Computed properties of Ta3Nb2Ni (Cmmm)

Ta3Nb2Ni was built from V5Ni (Cmmm) by replacing 60% of the V by Ta in an ordered pattern, then replacing V by Nb.

Method
r2SCAN: meta-GGA DFT (VASP), gave the structure
PBEsol: plane-wave DFT (VASP), relaxed for itself
MACE-MPA-0: machine-learned potential, relaxed for itself

Computing times, on virtual CPUs of a shared Intel Xeon server
Method | k-points | One run
r2SCAN (VASP) | 8×8×11 | not given
r2SCAN (GPAW) | 8×8×11 | 4.2 min on 8 CPUs
PBEsol (VASP) | 8×8×11 | not given
SCAN+rVV10 (VASP) | 8×8×11 | not given
MACE-MPA-0 | n/a | under 1 s on 1 CPU
One run is the wall time to compute the 6-atom cell from scratch, at fixed geometry with those k-points, plus any analysis of its bands, orbitals and charges, which differs between methods.

The properties listed below are for a state with no moment on Ni. The density of states is a broadened average over interpolated bands, and can be 20% or more from the value at the Fermi level itself.

Structure
The crystal is orthorhombic, Cmmm (No. 65), with a = 4.564 Å, b = 13.300 Å, c = 3.310 Å. Its sites are Ta 2a (0, 0, 0), 4i (0, 0.3376, 0); Nb 4j (0, 0.1629, 1/2); Ni 2c (0, 1/2, 1/2).

Stability
At 0 K, MACE-MPA-0 finds it unstable, with imaginary vibration in a supercell of 24 atoms (down to 98i cm⁻¹).

Properties
Formation energy (eV/atom): r2SCAN gives −0.008, PBEsol gives −0.026, MACE-MPA-0 gives −0.041
Volume per atom (Å³): r2SCAN gives 16.75, PBEsol gives 16.37, MACE-MPA-0 gives 17.00
Bulk modulus (GPa): MACE-MPA-0 gives 198
Density of states at E_F (states/eV per atom): r2SCAN gives 0.89, PBEsol gives 0.91

It has no band gap in r2SCAN, and the states at the Fermi level are mainly Ta d and Nb d.